Cs2SI4Br2 (I4/mmm)

Cs2SI4Br2 was derived from Cs2SCl4Br2 (I4/mmm) by replacing Cl by I.

Our DFT code relaxed the cell in r2SCAN, with our DFT code's soft PAW datasets, plane waves to 500 eV, Gaussian smearing of 0.02 eV. That geometry also served for the hybrid HSE06 (Quantum ESPRESSO). A copy was also relaxed with PBEsol (our DFT code).

Computing times, on virtual CPUs of a shared Intel Xeon server
Method | k-points | One run
r2SCAN (our DFT code) | 5×5×5 | 3.6 min on 1 CPU
PBEsol (our DFT code) | 5×5×5 | 2.4 min on 1 CPU
HLE17 (VASP) | 5×5×5 | not given
r2SCAN+D3(BJ)-ATM (our DFT code) | 5×5×5 | 1.7 min on 1 CPU
HSE06 (Quantum ESPRESSO) | 3×3×3 | not given
HISS+SOC (our DFT code) | 3×3×3 | 5.5 min on 6 CPUs
One run is the wall time to compute the 9-atom cell from scratch, at fixed geometry with those k-points, plus any analysis of its bands, orbitals and charges, which differs between methods.

The HSE06 k-mesh misses a band edge, which was reached by a step of 0.23 eV along the r2SCAN bands. Spin-orbit coupling is left out of the properties listed below, though the crystal holds I. The formation energy's elemental references include the Br2 molecule, the I2 molecule and the S8 molecule.

The crystal is tetragonal (I4/mmm). Its primitive cell in POSCAR format:
Cs2SI4Br2
1.0
-3.9822 3.9822 5.7261
3.9822 -3.9822 5.7261
3.9822 3.9822 -5.7261
S I Br Cs
1 4 2 2
Direct
0 0 0
0.2444 0.2444 0.4888
0.7556 0.7556 0.5112
0.2444 0.7556 0
0.7556 0.2444 0
0.2206 0.2206 0
0.7794 0.7794 0
0.75 0.25 0.5
0.25 0.75 0.5

S has 2 Br at 2.53 and 4 I at 2.75 Å.

Property | Method and value
Band gap (eV) | r2SCAN gives 0.67, HSE06 gives 1.28, PBEsol gives 0.26
Formation energy (eV/atom) | r2SCAN gives −0.959, PBEsol gives −0.925
Volume per atom (Å³) | r2SCAN gives 40.36, PBEsol gives 37.37
Bulk modulus (GPa) | PBEsol gives 12
Harmonic-mean electron mass (m_e) | r2SCAN gives 0.301
Shear modulus (GPa) | PBEsol gives 6

In r2SCAN the gap is indirect; the valence edge is mainly I p; the conduction edge is mainly I p and S p.

At 0 K, r2SCAN finds no imaginary vibration at the zone centre.